Relaxed structures: HfTi3N4

In HfTi3N4, every Ti atom was replaced by Cr, Zr or Nb. Each began in the structure of HfTi3N4, and the atoms and the lattice relaxed within its symmetry.

HfTi3N4 (Pm-3m), relaxed in PBE (GPAW):
{"group": "Pm-3m", "cell": {"a": 4.348}, "sites": [["Hf", "1a", 0, 0, 0], ["N", "1b", 0.5, 0.5, 0.5], ["N", "3d", 0, 0, 0.5], ["Ti", "3c", 0, 0.5, 0.5]]}

HfCr3N4 (Pm-3m), spin-polarized, not the ground state, relaxed in r2SCAN (VASP):
{"group": "Pm-3m", "cell": {"a": 4.294}, "sites": [["Cr", "3c", 0, 0.5, 0.5], ["Hf", "1a", 0, 0, 0], ["N", "1b", 0.5, 0.5, 0.5], ["N", "3d", 0, 0, 0.5]]}

HfZr3N4 (Pm-3m), relaxed in PBE (GPAW):
{"group": "Pm-3m", "cell": {"a": 4.576}, "sites": [["Hf", "1a", 0, 0, 0], ["N", "1b", 0.5, 0.5, 0.5], ["N", "3d", 0, 0, 0.5], ["Zr", "3c", 0, 0.5, 0.5]]}

HfZr3N4 (Pm-3m), relaxed in LDA (SIESTA):
{"group": "Pm-3m", "cell": {"a": 4.522}, "sites": [["Hf", "1a", 0, 0, 0], ["N", "1b", 0.5, 0.5, 0.5], ["N", "3d", 0, 0, 0.5], ["Zr", "3c", 0, 0.5, 0.5]]}

HfNb3N4 (Pm-3m), unstable to distortion according to a learned potential, relaxed in PBEsol (VASP):
{"group": "Pm-3m", "cell": {"a": 4.407}, "sites": [["Hf", "1a", 0, 0, 0], ["N", "1b", 0.5, 0.5, 0.5], ["N", "3d", 0, 0, 0.5], ["Nb", "3c", 0, 0.5, 0.5]]}

HfNb3N4 (Pm-3m), unstable to distortion according to a learned potential, relaxed in r2SCAN (VASP):
{"group": "Pm-3m", "cell": {"a": 4.438}, "sites": [["Hf", "1a", 0, 0, 0], ["N", "1b", 0.5, 0.5, 0.5], ["N", "3d", 0, 0, 0.5], ["Nb", "3c", 0, 0.5, 0.5]]}

HfZr3N4 (Pm-3m), held on the lattice of HfTi3N4, relaxed in PBEsol (VASP):
{"group": "Pm-3m", "cell": {"a": 4.297}, "sites": [["Hf", "1a", 0, 0, 0], ["N", "1b", 0.5, 0.5, 0.5], ["N", "3d", 0, 0, 0.5], ["Zr", "3c", 0, 0.5, 0.5]]}

HfZr3N4 (Pm-3m), held on the lattice of HfTi3N4, relaxed in r2SCAN (VASP):
{"group": "Pm-3m", "cell": {"a": 4.326}, "sites": [["Hf", "1a", 0, 0, 0], ["N", "1b", 0.5, 0.5, 0.5], ["N", "3d", 0, 0, 0.5], ["Zr", "3c", 0, 0.5, 0.5]]}
